Relaxed structures: Ir2ZnGa

In Ir2ZnGa, every Zn atom was replaced by Al, Ti, Cd or Hg. Each began in the structure of Ir2ZnGa, and the atoms and the lattice relaxed within its symmetry.

Ir2ZnGa (Fm-3m), relaxed in PBEsol (GPAW):
{"group": "Fm-3m", "cell": {"a": 6.006}, "sites": [["Ga", "4b", 0, 0, 0.5], ["Ir", "8c", 0.25, 0.25, 0.25], ["Zn", "4a", 0, 0, 0]]}

Ir2ZnGa (Fm-3m), relaxed in LDA (VASP):
{"group": "Fm-3m", "cell": {"a": 5.97}, "sites": [["Ga", "4b", 0, 0, 0.5], ["Ir", "8c", 0.25, 0.25, 0.25], ["Zn", "4a", 0, 0, 0]]}

Ir2ZnGa (Fm-3m), relaxed in TM (VASP):
{"group": "Fm-3m", "cell": {"a": 6.005}, "sites": [["Ga", "4b", 0, 0, 0.5], ["Ir", "8c", 0.25, 0.25, 0.25], ["Zn", "4a", 0, 0, 0]]}

Ir2ZnGa (Fm-3m), relaxed in HSE06 (VASP):
{"group": "Fm-3m", "cell": {"a": 6.027}, "sites": [["Ga", "4b", 0, 0, 0.5], ["Ir", "8c", 0.25, 0.25, 0.25], ["Zn", "4a", 0, 0, 0]]}

Ir2ZnGa (Fm-3m), relaxed in vdW-DF-cx (SIESTA):
{"group": "Fm-3m", "cell": {"a": 6.039}, "sites": [["Ga", "4b", 0, 0, 0.5], ["Ir", "8c", 0.25, 0.25, 0.25], ["Zn", "4a", 0, 0, 0]]}

Ir2AlGa (Fm-3m), relaxed in PBEsol (GPAW):
{"group": "Fm-3m", "cell": {"a": 6.019}, "sites": [["Al", "4a", 0, 0, 0], ["Ga", "4b", 0, 0, 0.5], ["Ir", "8c", 0.25, 0.25, 0.25]]}

Ir2AlGa (Fm-3m), relaxed in LDA (VASP):
{"group": "Fm-3m", "cell": {"a": 5.982}, "sites": [["Al", "4a", 0, 0, 0], ["Ga", "4b", 0, 0, 0.5], ["Ir", "8c", 0.25, 0.25, 0.25]]}

Ir2AlGa (Fm-3m), relaxed in TM (VASP):
{"group": "Fm-3m", "cell": {"a": 6.006}, "sites": [["Al", "4a", 0, 0, 0], ["Ga", "4b", 0, 0, 0.5], ["Ir", "8c", 0.25, 0.25, 0.25]]}

Ir2AlGa (Fm-3m), relaxed in HSE06 (VASP):
{"group": "Fm-3m", "cell": {"a": 6.012}, "sites": [["Al", "4a", 0, 0, 0], ["Ga", "4b", 0, 0, 0.5], ["Ir", "8c", 0.25, 0.25, 0.25]]}

Ir2TiGa (Fm-3m), unstable to distortion according to a learned potential, relaxed in PBEsol (GPAW):
{"group": "Fm-3m", "cell": {"a": 6.111}, "sites": [["Ga", "4b", 0, 0, 0.5], ["Ir", "8c", 0.25, 0.25, 0.25], ["Ti", "4a", 0, 0, 0]]}

Ir2TiGa (Fm-3m), unstable to distortion according to a learned potential, relaxed in LDA (VASP):
{"group": "Fm-3m", "cell": {"a": 6.072}, "sites": [["Ga", "4b", 0, 0, 0.5], ["Ir", "8c", 0.25, 0.25, 0.25], ["Ti", "4a", 0, 0, 0]]}

Ir2TiGa (Fm-3m), unstable to distortion according to a learned potential, relaxed in TM (VASP):
{"group": "Fm-3m", "cell": {"a": 6.117}, "sites": [["Ga", "4b", 0, 0, 0.5], ["Ir", "8c", 0.25, 0.25, 0.25], ["Ti", "4a", 0, 0, 0]]}

Ir2TiGa (Fm-3m), unstable to distortion according to a learned potential, relaxed in HSE06 (VASP):
{"group": "Fm-3m", "cell": {"a": 6.119}, "sites": [["Ga", "4b", 0, 0, 0.5], ["Ir", "8c", 0.25, 0.25, 0.25], ["Ti", "4a", 0, 0, 0]]}

Ir2CdGa (Fm-3m), relaxed in LDA (VASP):
{"group": "Fm-3m", "cell": {"a": 6.179}, "sites": [["Cd", "4a", 0, 0, 0], ["Ga", "4b", 0, 0, 0.5], ["Ir", "8c", 0.25, 0.25, 0.25]]}

Ir2CdGa (Fm-3m), relaxed in r2SCAN (VASP):
{"group": "Fm-3m", "cell": {"a": 6.246}, "sites": [["Cd", "4a", 0, 0, 0], ["Ga", "4b", 0, 0, 0.5], ["Ir", "8c", 0.25, 0.25, 0.25]]}

Ir2CdGa (Fm-3m), relaxed in TM (VASP):
{"group": "Fm-3m", "cell": {"a": 6.217}, "sites": [["Cd", "4a", 0, 0, 0], ["Ga", "4b", 0, 0, 0.5], ["Ir", "8c", 0.25, 0.25, 0.25]]}

Ir2CdGa (Fm-3m), relaxed in HSE06 (VASP):
{"group": "Fm-3m", "cell": {"a": 6.239}, "sites": [["Cd", "4a", 0, 0, 0], ["Ga", "4b", 0, 0, 0.5], ["Ir", "8c", 0.25, 0.25, 0.25]]}

Ir2HgGa (Fm-3m), relaxed in LDA (VASP):
{"group": "Fm-3m", "cell": {"a": 6.238}, "sites": [["Ga", "4b", 0, 0, 0.5], ["Hg", "4a", 0, 0, 0], ["Ir", "8c", 0.25, 0.25, 0.25]]}

Ir2HgGa (Fm-3m), relaxed in TM (VASP):
{"group": "Fm-3m", "cell": {"a": 6.273}, "sites": [["Ga", "4b", 0, 0, 0.5], ["Hg", "4a", 0, 0, 0], ["Ir", "8c", 0.25, 0.25, 0.25]]}

Ir2HgGa (Fm-3m), relaxed in HSE06 (VASP):
{"group": "Fm-3m", "cell": {"a": 6.29}, "sites": [["Ga", "4b", 0, 0, 0.5], ["Hg", "4a", 0, 0, 0], ["Ir", "8c", 0.25, 0.25, 0.25]]}

Ir2HgGa (Fm-3m), relaxed in vdW-DF-cx (SIESTA):
{"group": "Fm-3m", "cell": {"a": 6.307}, "sites": [["Ga", "4b", 0, 0, 0.5], ["Hg", "4a", 0, 0, 0], ["Ir", "8c", 0.25, 0.25, 0.25]]}

Ir2TiGa (Fm-3m), held on the lattice of Ir2ZnGa, relaxed in PBEsol (GPAW):
{"group": "Fm-3m", "cell": {"a": 6.006}, "sites": [["Ga", "4b", 0, 0, 0.5], ["Ir", "8c", 0.25, 0.25, 0.25], ["Ti", "4a", 0, 0, 0]]}

Ir2TiGa (Fm-3m), held on the lattice of Ir2ZnGa, relaxed in LDA (VASP):
{"group": "Fm-3m", "cell": {"a": 5.97}, "sites": [["Ga", "4b", 0, 0, 0.5], ["Ir", "8c", 0.25, 0.25, 0.25], ["Ti", "4a", 0, 0, 0]]}

Ir2TiGa (Fm-3m), held on the lattice of Ir2ZnGa, relaxed in r2SCAN (VASP):
{"group": "Fm-3m", "cell": {"a": 6.025}, "sites": [["Ga", "4b", 0, 0, 0.5], ["Ir", "8c", 0.25, 0.25, 0.25], ["Ti", "4a", 0, 0, 0]]}

Ir2TiGa (Fm-3m), held on the lattice of Ir2ZnGa, relaxed in TM (VASP):
{"group": "Fm-3m", "cell": {"a": 6.005}, "sites": [["Ga", "4b", 0, 0, 0.5], ["Ir", "8c", 0.25, 0.25, 0.25], ["Ti", "4a", 0, 0, 0]]}

Ir2TiGa (Fm-3m), held on the lattice of Ir2ZnGa, relaxed in HSE06 (VASP):
{"group": "Fm-3m", "cell": {"a": 6.027}, "sites": [["Ga", "4b", 0, 0, 0.5], ["Ir", "8c", 0.25, 0.25, 0.25], ["Ti", "4a", 0, 0, 0]]}
